Cubic Ba2PtCuZn6 from first principles

Ba2PtCuZn6 was derived from Ba2PtNiZn6 (Fm-3m) by replacing Ni by Cu.

Structure relaxed by r2SCAN in the program VASP. Also run on that structure: TASK (VASP). Relaxed separately: PBEsol (GPAW) and the machine-learned potential SevenNet-l3i5.

Computing times, on virtual CPUs of a shared Intel Xeon server
Method | k-points | One run
r2SCAN (VASP) | 6×6×6 | not given
r2SCAN (GPAW) | 6×6×6 | 3.9 min on 8 CPUs
PBEsol (GPAW) | 6×6×6 | 2.6 min on 4 CPUs
TASK (VASP) | 6×6×6 | not given
SevenNet-l3i5 | n/a | under 1 s on 1 CPU
One run is the wall time to compute the 10-atom cell from scratch, at fixed geometry with those k-points, plus any analysis of its bands, orbitals and charges, which differs between methods.

A machine-learned potential finds that this structure, once disturbed, distorts and gains at least 56 meV per atom. TASK is a meta-GGA for band gaps, whose exchange depends strongly on the kinetic energy density, with LDA correlation. The density of states is a broadened average over interpolated bands, and can be 20% or more from the value at the Fermi level itself.

Cubic, Fm-3m (No. 225), with a = 9.655 Å
Cu 4a (0, 0, 0)
Zn 24e (0, 0, 0.245)
Ba 8c (1/4, 1/4, 1/4)
Pt 4b (0, 0, 1/2)

Property | r2SCAN | PBEsol | SevenNet-l3i5 | TASK
Formation energy (eV/atom) | −0.288 | −0.214 | −0.210 | n/a
Volume per atom (Å³) | 22.50 | 22.00 | 23.30 | n/a
Density of states at E_F (states/eV per atom) | 0.62 | 0.62 | n/a | 0.54

It has no band gap in r2SCAN. With 8×8×8 k-points in place of 6×6×6, r2SCAN gives a density of states at E_F of 0.57 states/eV per atom.

At 0 K, SevenNet-l3i5 finds it unstable, with imaginary vibration at the zone centre (down to 73i cm⁻¹).